Monoclinic Ta2NbW2V4 from first principles

Ta2NbW2V4 was built from Ta2NbW2Mo4 (C2/m) by replacing Mo by V.

Method
r2SCAN: meta-GGA DFT (VASP), gave the structure
PBEsol: plane-wave DFT (Quantum ESPRESSO), relaxed for itself
PET-OMAD-S: machine-learned potential, relaxed for itself

Computing times, on virtual CPUs of a shared Intel Xeon server
Method | k-points | One run
r2SCAN (VASP) | 10×10×5 | not given
PBEsol (Quantum ESPRESSO) | 10×10×5 | 4.8 min on 16 CPUs
MS0 (VASP) | 10×10×5 | not given
PET-OMAD-S | n/a | under 1 s on 1 CPU
PBEsol+DMFT (w2dynamics) | 12×12×6 | not given
One run is the wall time to compute the 9-atom cell from scratch, at fixed geometry with those k-points, plus any analysis of its bands, orbitals and charges, which differs between methods. DMFT's k-points and times are for primitive cells, which can have fewer atoms, and one run covers its bands and all the iterations of its loop.

The density of states is a broadened average over interpolated bands, and can be 20% or more from the value at the Fermi level itself.

Structure
data_Ta2NbW2V4
_symmetry_space_group_name_H-M 'C2/m'
_symmetry_Int_Tables_number 12
_cell_length_a 13.408
_cell_length_b 3.138
_cell_length_c 6.998
_cell_angle_alpha 90
_cell_angle_beta 108.43
_cell_angle_gamma 90
loop_
_atom_site_label
_atom_site_fract_x
_atom_site_fract_y
_atom_site_fract_z
Nb1 0 0 0
V1 0.2191 0 0.3387
V2 0.5619 0 0.335
Ta1 0.1102 0 0.6587
W1 0.6703 0 0.0069

Stability
At 0 K, PET-OMAD-S finds no imaginary vibration in a supercell of 18 atoms.

Properties
Property | r2SCAN | PBEsol | PET-OMAD-S
Formation energy (eV/atom) | −0.001 | 0.000 | −0.003
Volume per atom (Å³) | 15.52 | 15.13 | 15.16
Bulk modulus (GPa) | n/a | n/a | 191
Density of states at E_F (states/eV per atom) | 1.24 | 1.26 | n/a

It has no band gap in r2SCAN. Dynamical mean-field theory (PBEsol+DMFT in w2dynamics; U = 3 eV and J = 0.48 eV on Nb d; U = 4.9 eV and J = 0.64 eV on V d) describes the paramagnet at 600 K. Such results depend on U and J. The paramagnet is a Fermi liquid. It has a mass enhancement of 1.3 and no large unscreened d moment.